Trigonal Sc4BN5 from first principles

This crystal was derived from Sc4AlN5 (R-3m; itself made from ScN by substitution) by replacing Al by B.

Structure relaxed by PBE in the program VASP. Relaxed separately: the machine-learned potential MACE-MPA-0.

Computing times, on virtual CPUs of a shared server
Method | k-points | One run
PBE (VASP) | 11×11×11 | 3.3 min on 2 CPUs
MACE-MPA-0 | n/a | under 1 s on 1 CPU
One run is the wall time to compute the 10-atom cell from scratch, at fixed geometry with those k-points, plus any analysis of its bands, orbitals and charges, which differs between methods.

A machine-learned potential finds that this structure, once disturbed, distorts and gains at least 491 meV per atom. The density of states is a broadened average over interpolated bands, and can be 20% or more from the value at the Fermi level itself.

The crystal is trigonal (R-3m). Its primitive cell in extended XYZ format, in Å:
10
Lattice="-1.5514 2.687 0 3.1027 0 0 0 -1.7914 -12.3786" pbc="T T T"
N 0 0 -3.548
N 1.551 -0.896 -6.189
N 1.551 0.896 -8.83
N 0 0 -11.434
N 1.551 0.896 -0.945
B 0 0 0
Sc 0 1.791 -2.223
Sc 1.551 0.896 -4.869
Sc 0 0 -7.51
Sc 1.551 -0.896 -10.156

Method | Formation energy (eV/atom) | Volume per atom (Å³) | Density of states at E_F (states/eV per atom)
PBE | −1.180 | 10.32 | 0.01
MACE-MPA-0 | −1.251 | 10.44 | n/a

It has no band gap in PBE.

At 0 K, MACE-MPA-0 finds it unstable against strain.